Relaxed structures: Ca2Zn2In

In Ca2Zn2In, every Zn atom was replaced by Al, Cu or Ga. Each began in the structure of Ca2Zn2In, and the atoms and the lattice relaxed within its symmetry.

Ca2Zn2In (Immm), relaxed in PBEsol:
{"group": "Immm", "cell": {"a": 4.511, "b": 5.618, "c": 9.271}, "sites": [["Ca", "4i", 0, 0, 0.2987], ["In", "2b", 0, 0.5, 0.5], ["Zn", "4g", 0, 0.2781, 0]]}

Ca2Zn2In (Immm), relaxed in r2SCAN+SOC:
{"group": "Immm", "cell": {"a": 4.549, "b": 5.642, "c": 9.402}, "sites": [["Ca", "4i", 0, 0, 0.2985], ["In", "2b", 0, 0.5, 0.5], ["Zn", "4g", 0, 0.2784, 0]]}

Ca2Zn2In (Immm), relaxed in HSEsol:
{"group": "Immm", "cell": {"a": 4.528, "b": 5.639, "c": 9.413}, "sites": [["Ca", "4i", 0, 0, 0.2991], ["In", "2b", 0, 0.5, 0.5], ["Zn", "4g", 0, 0.2756, 0]]}

Ca2Zn2In (Immm), relaxed in HSE06:
{"group": "Immm", "cell": {"a": 4.582, "b": 5.741, "c": 9.513}, "sites": [["Ca", "4i", 0, 0, 0.2991], ["In", "2b", 0, 0.5, 0.5], ["Zn", "4g", 0, 0.2761, 0]]}

Ca2Al2In (Immm), relaxed in PBEsol:
{"group": "Immm", "cell": {"a": 4.446, "b": 5.894, "c": 9.641}, "sites": [["Al", "4g", 0, 0.2781, 0], ["Ca", "4i", 0, 0, 0.2935], ["In", "2b", 0, 0.5, 0.5]]}

Ca2Al2In (Immm), relaxed in r2SCAN+SOC:
{"group": "Immm", "cell": {"a": 4.473, "b": 5.921, "c": 9.777}, "sites": [["Al", "4g", 0, 0.2778, 0], ["Ca", "4i", 0, 0, 0.293], ["In", "2b", 0, 0.5, 0.5]]}

Ca2Al2In (Immm), relaxed in HSEsol:
{"group": "Immm", "cell": {"a": 4.427, "b": 5.92, "c": 9.734}, "sites": [["Al", "4g", 0, 0.2787, 0], ["Ca", "4i", 0, 0, 0.2921], ["In", "2b", 0, 0.5, 0.5]]}

Ca2Al2In (Immm), relaxed in HSE06:
{"group": "Immm", "cell": {"a": 4.46, "b": 5.987, "c": 9.82}, "sites": [["Al", "4g", 0, 0.2799, 0], ["Ca", "4i", 0, 0, 0.2917], ["In", "2b", 0, 0.5, 0.5]]}

Ca2Cu2In (Immm), relaxed in r2SCAN+SOC:
{"group": "Immm", "cell": {"a": 4.359, "b": 5.72, "c": 8.93}, "sites": [["Ca", "4i", 0, 0, 0.2982], ["Cu", "4g", 0, 0.2843, 0], ["In", "2b", 0, 0.5, 0.5]]}

Ca2Cu2In (Immm), relaxed in HSEsol:
{"group": "Immm", "cell": {"a": 4.365, "b": 5.721, "c": 8.873}, "sites": [["Ca", "4i", 0, 0, 0.2983], ["Cu", "4g", 0, 0.2796, 0], ["In", "2b", 0, 0.5, 0.5]]}

Ca2Cu2In (Immm), relaxed in HSE06:
{"group": "Immm", "cell": {"a": 4.412, "b": 5.82, "c": 8.993}, "sites": [["Ca", "4i", 0, 0, 0.2983], ["Cu", "4g", 0, 0.2807, 0], ["In", "2b", 0, 0.5, 0.5]]}

Ca2Ga2In (Immm), relaxed in PBEsol:
{"group": "Immm", "cell": {"a": 4.355, "b": 5.938, "c": 9.377}, "sites": [["Ca", "4i", 0, 0, 0.291], ["Ga", "4g", 0, 0.2871, 0], ["In", "2b", 0, 0.5, 0.5]]}

Ca2Ga2In (Immm), relaxed in r2SCAN+SOC:
{"group": "Immm", "cell": {"a": 4.379, "b": 5.975, "c": 9.499}, "sites": [["Ca", "4i", 0, 0, 0.2904], ["Ga", "4g", 0, 0.2882, 0], ["In", "2b", 0, 0.5, 0.5]]}

Ca2Ga2In (Immm), relaxed in HSEsol:
{"group": "Immm", "cell": {"a": 4.355, "b": 5.957, "c": 9.449}, "sites": [["Ca", "4i", 0, 0, 0.2908], ["Ga", "4g", 0, 0.2866, 0], ["In", "2b", 0, 0.5, 0.5]]}

Ca2Ga2In (Immm), relaxed in HSE06:
{"group": "Immm", "cell": {"a": 4.41, "b": 6.042, "c": 9.546}, "sites": [["Ca", "4i", 0, 0, 0.2909], ["Ga", "4g", 0, 0.2866, 0], ["In", "2b", 0, 0.5, 0.5]]}

Ca2Al2In (Immm), held on the lattice of Ca2Zn2In, relaxed in r2SCAN:
{"group": "Immm", "cell": {"a": 4.549, "b": 5.645, "c": 9.402}, "sites": [["Al", "4g", 0, 0.273, 0], ["Ca", "4i", 0, 0, 0.297], ["In", "2b", 0, 0.5, 0.5]]}

Ca2Al2In (Immm), held on the lattice of Ca2Zn2In, relaxed in PBEsol:
{"group": "Immm", "cell": {"a": 4.511, "b": 5.618, "c": 9.272}, "sites": [["Al", "4g", 0, 0.2729, 0], ["Ca", "4i", 0, 0, 0.2973], ["In", "2b", 0, 0.5, 0.5]]}

Ca2Al2In (Immm), held on the lattice of Ca2Zn2In, relaxed in r2SCAN+SOC:
{"group": "Immm", "cell": {"a": 4.549, "b": 5.642, "c": 9.402}, "sites": [["Al", "4g", 0, 0.2729, 0], ["Ca", "4i", 0, 0, 0.297], ["In", "2b", 0, 0.5, 0.5]]}

Ca2Al2In (Immm), held on the lattice of Ca2Zn2In, relaxed in HSEsol:
{"group": "Immm", "cell": {"a": 4.528, "b": 5.639, "c": 9.412}, "sites": [["Al", "4g", 0, 0.2728, 0], ["Ca", "4i", 0, 0, 0.2967], ["In", "2b", 0, 0.5, 0.5]]}

Ca2Al2In (Immm), held on the lattice of Ca2Zn2In, relaxed in HSE06:
{"group": "Immm", "cell": {"a": 4.584, "b": 5.738, "c": 9.514}, "sites": [["Al", "4g", 0, 0.2745, 0], ["Ca", "4i", 0, 0, 0.2965], ["In", "2b", 0, 0.5, 0.5]]}
